CaMg3H4N4 (P2)

This crystal was built from MgHN (Ama2) by replacing 25% of the Mg by Ca in an ordered pattern.

Method
HSE06: hybrid DFT (our DFT code), gave the structure
r2SCAN: meta-GGA DFT (our DFT code), relaxed for itself
PET-OMat-S: machine-learned potential, relaxed for itself

Computing times, on virtual CPUs of a shared AMD EPYC server
Method | k-points | One run
HSE06 (our DFT code) | 5×5×4 | 59 s on 2 CPUs
r2SCAN (our DFT code) | 5×5×4 | 39 s on 1 CPU
r2SCAN+rVV10 (our DFT code) | 5×5×4 | 19 s on 1 CPU
RS-DDH (VASP) | 3×3×3 | not given
PET-OMat-S | n/a | under 1 s on 1 CPU
One run is the wall time to compute the 12-atom cell from scratch, at fixed geometry with those k-points, plus any analysis of its bands, orbitals and charges, which differs between methods. One run of RS-DDH (VASP) leaves out the run for its permittivity.

Structure
The crystal is monoclinic (P2). Its primitive cell in POSCAR format:
CaMg3H4N4
1.0
0 0 4.5958
0.0999 -4.7633 0
5.7719 -0.1239 0
H N Ca Mg
4 4 1 3
Direct
0.4428 0.9258 0.2576
0.931 0.4383 0.2648
0.4428 0.0742 0.7424
0.931 0.5617 0.7352
0.2895 0.7673 0.2595
0.7692 0.2879 0.2677
0.2895 0.2327 0.7405
0.7692 0.7121 0.7323
0.976 0 0
0.4966 0.5 0
0.0094 0 0.5
0.5068 0.5 0.5

Ca has 4 N at 2.31 to 2.33 Å; Mg has 4 N at 2.10 to 2.22 Å.

Properties
Property | Method and value
Band gap (eV) | HSE06 gives 3.51, r2SCAN gives 2.73
Formation energy (eV/atom) | HSE06 gives −0.618, r2SCAN gives −0.710, PET-OMat-S gives −0.656
Volume per atom (Å³) | HSE06 gives 10.52, r2SCAN gives 10.50, PET-OMat-S gives 10.78
Bulk modulus (GPa) | PET-OMat-S gives 72
Harmonic-mean electron mass (m_e) | r2SCAN gives 0.323
Shear modulus (GPa) | PET-OMat-S gives 35

In HSE06 the gap is indirect. Local-orbital PBEsol+D3(BJ) in the program SIESTA has no result, as it relaxes the crystal to another structure.

Stability
At 0 K, HSE06 finds no imaginary vibration at the zone centre.